Relaxed structures: AsS

In AsS, one S atom in 16 (site 1 of 2) was replaced by O, P or Se. All runs used one cell of 32 atoms, in which the atoms and the lattice relaxed.

AsS (P212121), relaxed in r2SCAN+D3(BJ):
{"group": "P2_12_12_1", "cell": {"a": 5.508, "b": 8.377, "c": 9.615}, "sites": [["As", "4a", 0.1519, 0.8081, 0.7976], ["As", "4a", 0.2499, 0.2048, 0.7697], ["S", "4a", 0.2032, 0.396, 0.6106], ["S", "4a", 0.2253, 0.9886, 0.6266]]}

O substituting for S (site 1 of 2) in AsS (P212121), 1 in 16, relaxed in r2SCAN+D3(BJ):
32
Lattice="-5.4786 8.3118 0.1125 -5.5719 -8.378 -0.0838 -5.5468 0.0776 9.5443" pbc="T T T"
S -1.17 0.804 1.093
S -6.687 0.846 1.152
S -6.774 4.225 1.329
S -6.753 -4.276 1.361
As -9.738 -1.755 2.041
As -10.192 1.295 1.951
As -4.689 1.551 1.961
As -4.192 -1.807 2.201
As -6.87 -6.124 2.7
As -6.862 2.428 2.716
As -6.371 -2.7 2.936
O -9.8 -0.172 2.947
As -6.358 5.812 2.899
S -4.283 0.011 3.571
S -9.949 -3.195 3.719
S -9.854 4.938 3.888
S -7.241 -0.727 5.749
S -7.141 -4.171 5.93
S -12.666 -0.775 5.875
S -6.949 4.197 6.086
As -9.204 -1.445 6.64
As -9.06 6.834 6.784
As -9.722 -6.528 6.917
As -9.633 1.856 6.962
As -6.996 -2.335 7.274
As -12.425 -2.387 7.398
As -12.988 2.634 7.7
As -7.443 2.691 7.71
S -9.568 0.034 8.324
S -15.089 -0.063 8.361
S -9.463 -4.964 8.485
S -9.429 3.446 8.509

O substituting for S (site 1 of 2) in AsS (P212121), 1 in 16, relaxed in rVV10:
32
Lattice="-5.6072 8.2319 0.1399 -5.7113 -8.3034 -0.0841 -5.7058 0.0943 9.175" pbc="T T T"
S -1.18 0.754 1.022
S -6.838 0.797 1.076
S -6.956 -4.172 1.198
S -7.012 4.252 1.181
As -9.814 -1.738 2.006
As -10.476 1.359 1.969
As -4.889 1.668 1.976
As -4.121 -1.737 2.144
As -7.158 -6.03 2.613
As -7.203 2.43 2.62
As -6.438 -2.55 2.753
As -6.426 5.85 2.757
O -9.954 -0.127 2.957
S -4.356 0.096 3.583
S -10.2 -3.253 3.656
S -10.088 4.856 3.817
S -7.46 -0.63 5.463
S -7.301 -4.164 5.571
S -12.921 -0.732 5.66
S -7.104 4.086 5.754
As -9.387 -1.493 6.431
As -10.146 -6.482 6.627
As -9.176 6.676 6.585
As -10.103 1.826 6.727
As -7.054 -2.295 6.961
As -12.582 -2.422 7.151
As -7.769 2.546 7.35
As -13.427 2.529 7.363
S -15.523 -0.127 8.15
S -9.872 -0.013 8.15
S -9.752 -4.867 8.183
S -9.701 3.473 8.243

P substituting for S (site 1 of 2) in AsS (P212121), 1 in 16, spin-polarized, relaxed in r2SCAN+D3(BJ):
32
Lattice="-5.5134 8.3916 -0.0496 -5.5011 -8.3818 -0.0101 -5.4613 -0.0164 9.5413" pbc="T T T"
S -6.611 -7.493 0.952
S -6.641 0.822 1.065
S -6.776 -4.075 1.152
S -6.826 4.227 1.271
As -4.675 1.578 1.91
As -10.207 1.657 1.878
As -9.751 -1.709 2.09
As -4.122 -1.765 2.153
As -6.932 -5.905 2.497
As -6.883 2.398 2.626
As -6.355 -2.58 2.807
As -6.366 5.714 2.931
P -9.803 0.088 3.541
S -4.206 0.055 3.525
S -9.84 -3.352 3.644
S -4.417 -3.346 3.698
S -7.065 -0.862 5.813
S -12.513 -0.842 5.804
S -6.993 4.11 5.936
S -6.919 -4.278 5.985
As -9.018 6.819 6.619
As -9.011 -1.619 6.688
As -9.551 -6.64 6.907
As -9.607 1.715 6.943
As -12.342 -2.473 7.318
As -6.788 -2.459 7.351
As -12.884 2.625 7.586
As -7.391 2.587 7.578
S -14.957 -0.058 8.243
S -9.448 -0.098 8.317
S -9.361 -5.034 8.44
S -9.34 3.316 8.476

P substituting for S (site 1 of 2) in AsS (P212121), 1 in 16, spin-polarized, relaxed in rVV10:
32
Lattice="-5.6895 8.2673 -0.0309 -5.6472 -8.2382 -0.0156 -5.6304 0.0064 9.1683" pbc="T T T"
S -1.177 0.789 0.899
S -7.002 -3.936 0.996
S -6.836 0.748 0.975
S -7.094 4.233 1.114
As -10.609 1.711 1.868
As -4.927 1.684 1.908
As -9.829 -1.657 2.02
As -4.054 -1.699 2.088
As -7.266 -5.794 2.395
As -7.278 2.369 2.517
As -6.406 -2.426 2.649
As -6.453 5.733 2.77
P -10.042 0.137 3.539
S -4.274 0.148 3.516
S -10.107 -3.365 3.553
S -10.192 4.924 3.569
S -12.865 -0.707 5.54
S -7.27 -0.743 5.549
S -7.092 -4.248 5.62
S -7.15 4.015 5.609
As -9.192 6.632 6.428
As -9.176 -1.665 6.48
As -10.025 -6.514 6.635
As -10.079 1.707 6.673
As -12.524 -2.394 7.036
As -6.825 -2.411 7.046
As -13.397 2.511 7.233
As -7.748 2.484 7.25
S -15.458 -0.087 8.04
S -9.8 -0.129 8.104
S -9.653 -4.858 8.151
S -9.675 3.377 8.181

Se substituting for S (site 1 of 2) in AsS (P212121), 1 in 16, relaxed in r2SCAN+D3(BJ):
32
Lattice="-5.5085 8.3922 -0.0427 -5.5054 -8.3897 0.033 -5.4993 -0.0419 9.6569" pbc="T T T"
S -6.618 0.858 1.048
S -6.613 -7.481 1.068
S -6.758 -4.05 1.195
S -6.741 4.278 1.185
As -4.668 1.6 1.942
As -10.195 1.696 1.921
As -9.631 -1.752 2.229
As -4.12 -1.711 2.229
As -6.911 -5.86 2.574
As -6.887 2.469 2.566
As -6.339 5.779 2.839
As -6.343 -2.559 2.856
S -4.263 0.102 3.601
S -9.89 -3.364 3.747
Se -9.758 0.149 3.716
S -4.4 -3.316 3.752
S -12.671 -0.935 5.881
S -7.112 -0.931 5.933
S -7.049 4.044 6.016
S -6.995 -4.338 6.085
As -9.08 -1.659 6.799
As -9.108 6.726 6.768
As -9.616 -6.729 7.08
As -9.647 1.674 7.083
As -12.391 -2.529 7.415
As -6.875 -2.532 7.466
As -12.918 2.545 7.688
As -7.412 2.532 7.671
S -14.991 -0.133 8.434
S -9.491 -0.149 8.442
S -9.375 -5.11 8.594
S -9.341 3.272 8.609

Se substituting for S (site 1 of 2) in AsS (P212121), 1 in 16, relaxed in rVV10:
32
Lattice="-5.6497 8.2535 -0.0428 -5.6371 -8.245 0.0227 -5.6263 -0.0337 9.3384" pbc="T T T"
S -6.961 -3.899 1.024
S -6.793 0.79 0.958
S -1.157 0.825 0.97
S -6.953 4.298 1.009
As -4.896 1.698 1.94
As -10.563 1.789 1.905
As -9.679 -1.698 2.16
As -4.037 -1.648 2.185
As -7.248 2.461 2.439
As -7.257 -5.731 2.457
As -6.387 -2.397 2.696
As -6.386 5.804 2.678
S -10.115 -3.367 3.648
S -4.323 0.189 3.607
S -4.491 -3.316 3.672
Se -9.929 0.232 3.715
S -12.974 -0.84 5.628
S -7.111 -4.344 5.745
S -7.263 -0.844 5.689
S -7.169 3.903 5.687
As -9.191 -1.737 6.627
As -9.229 6.505 6.609
As -10.035 -6.635 6.875
As -10.055 1.63 6.893
As -12.512 -2.496 7.121
As -6.858 -2.517 7.184
As -13.341 2.39 7.355
As -7.694 2.388 7.363
S -9.603 -4.953 8.35
S -15.406 -0.201 8.28
S -9.765 -0.228 8.29
S -9.577 3.293 8.375
